Relaxed structures: Ag4Al

Films of Ag4Al with (110) faces were cut to different thicknesses. Each has the bulk's composition, and bare surfaces. Indices refer to the conventional cell of the ordered crystal (I4/m). On the cubic axes of the simpler crystal in which Al and Ag aren't told apart, (110) is of the type {210}. The in-plane lattice was held at the bulk's, and all atoms relaxed.

Ag4Al (I4/m), relaxed in PBEsol (our DFT code):
{"group": "I4/m", "cell": {"a": 6.363, "c": 4.029}, "sites": [["Ag", "8h", 0.1043, 0.7016, 0.5], ["Al", "2a", 0, 0, 0]]}

Ag4Al (I4/m), relaxed in LDA (SIESTA):
{"group": "I4/m", "cell": {"a": 6.311, "c": 4.0}, "sites": [["Ag", "8h", 0.1037, 0.7012, 0.5], ["Al", "2a", 0, 0, 0]]}

The (110) surface of Ag4Al (I4/m), 4.5 Å film, relaxed in r2SCAN (our DFT code):
5
Lattice="4.9725 -0.0112 0 -1.6692 3.7279 0 0 0 16.6232" pbc="T T F"
Ag 0.666 0.298 6.753
Ag 1.51 2.914 7.33
Al -0.835 1.864 8.312
Ag 1.794 0.803 9.293
Ag 2.637 3.418 9.87

The (110) surface of Ag4Al (I4/m), 4.5 Å film, relaxed in PBEsol (our DFT code):
5
Lattice="4.9298 0.0002 0 -1.6465 3.6771 0 0 0 16.6232" pbc="T T F"
Ag 0.685 0.307 6.746
Ag 1.527 2.891 7.336
Al -0.823 1.839 8.312
Ag 1.756 0.786 9.287
Ag 2.598 3.371 9.877

The (110) surface of Ag4Al (I4/m), 4.5 Å film, relaxed in LDA (SIESTA):
5
Lattice="4.8902 -0.0016 0 -1.6346 3.6506 0 0 0 16.6232" pbc="T T F"
Ag 0.69 0.309 6.735
Ag 1.525 2.874 7.334
Al -0.817 1.825 8.312
Ag 1.731 0.775 9.29
Ag 2.566 3.34 9.889

The (110) surface of Ag4Al (I4/m), 9.0 Å film, relaxed in r2SCAN (our DFT code):
10
Lattice="4.9725 -0.0112 0 -1.6692 3.7279 0 0 0 21.1224" pbc="T T F"
Ag 0.732 0.328 6.658
Ag 1.593 2.951 7.397
Al 4.089 1.831 8.204
Ag 1.715 0.768 9.204
Ag 2.523 3.367 10.148
Ag -0.054 2.213 10.975
Ag 2.423 1.085 11.918
Al 0.049 0.022 12.919
Ag 0.876 2.63 13.726
Ag 3.406 1.525 14.464

The (110) surface of Ag4Al (I4/m), 9.0 Å film, relaxed in PBEsol (our DFT code):
10
Lattice="4.9298 0.0002 0 -1.6465 3.6771 0 0 0 21.1224" pbc="T T F"
Ag 0.717 0.321 6.688
Ag 1.576 2.913 7.419
Al 4.043 1.81 8.245
Ag 1.688 0.756 9.22
Ag 2.501 3.327 10.144
Ag -0.041 2.189 10.978
Ag 2.419 1.083 11.903
Al 0.064 0.029 12.878
Ag 0.884 2.603 13.703
Ag 3.39 1.518 14.435

The (110) surface of Ag4Al (I4/m), 9.0 Å film, relaxed in LDA (SIESTA):
10
Lattice="4.8902 -0.0016 0 -1.6346 3.6506 0 0 0 21.1224" pbc="T T F"
Ag 0.728 0.326 6.702
Ag 1.575 2.897 7.44
Al 4.014 1.797 8.262
Ag 1.673 0.749 9.235
Ag 2.476 3.3 10.151
Ag -0.038 2.174 10.971
Ag 2.4 1.075 11.887
Al 0.059 0.026 12.86
Ag 0.863 2.578 13.682
Ag 3.345 1.498 14.421

The (110) surface of Ag4Al (I4/m), 13.5 Å film, relaxed in r2SCAN (our DFT code):
15
Lattice="4.9725 -0.0112 0 -1.6692 3.7279 0 0 0 25.6216" pbc="T T F"
Ag 0.76 0.34 6.664
Ag 1.614 2.96 7.379
Al 4.135 1.852 8.208
Ag 1.768 0.792 9.219
Ag 2.557 3.383 10.104
Ag -0.006 2.235 10.939
Ag 2.517 1.127 11.972
Al 0 0 12.811
Ag 0.786 2.59 13.649
Ag 3.309 1.482 14.682
Ag 0.746 0.334 15.518
Ag 1.535 2.925 16.402
Al -0.832 1.865 17.414
Ag 1.689 0.756 18.243
Ag 2.543 3.376 18.957

The (110) surface of Ag4Al (I4/m), 13.5 Å film, relaxed in PBEsol (our DFT code):
15
Lattice="4.9298 0.0002 0 -1.6465 3.6771 0 0 0 25.6216" pbc="T T F"
Ag 0.765 0.342 6.701
Ag 1.618 2.932 7.416
Al 4.106 1.838 8.259
Ag 1.744 0.781 9.243
Ag 2.535 3.342 10.124
Ag 0.003 2.209 10.96
Ag 2.497 1.118 11.97
Al 0 0 12.811
Ag 0.787 2.559 13.651
Ag 3.28 1.469 14.662
Ag 0.749 0.335 15.498
Ag 1.54 2.896 16.378
Al -0.823 1.839 17.362
Ag 1.665 0.746 18.205
Ag 2.518 3.335 18.921

The (110) surface of Ag4Al (I4/m), 13.5 Å film, relaxed in LDA (SIESTA):
15
Lattice="4.8902 -0.0016 0 -1.6346 3.6506 0 0 0 25.6216" pbc="T T F"
Ag 0.767 0.344 6.734
Ag 1.609 2.912 7.456
Al 4.068 1.822 8.294
Ag 1.722 0.771 9.278
Ag 2.506 3.313 10.149
Ag 0.003 2.192 10.974
Ag 2.472 1.107 11.972
Al 0 0 12.811
Ag 0.783 2.542 13.649
Ag 3.253 1.457 14.647
Ag 0.75 0.336 15.473
Ag 1.534 2.878 16.344
Al -0.812 1.827 17.327
Ag 1.647 0.737 18.166
Ag 2.488 3.305 18.887
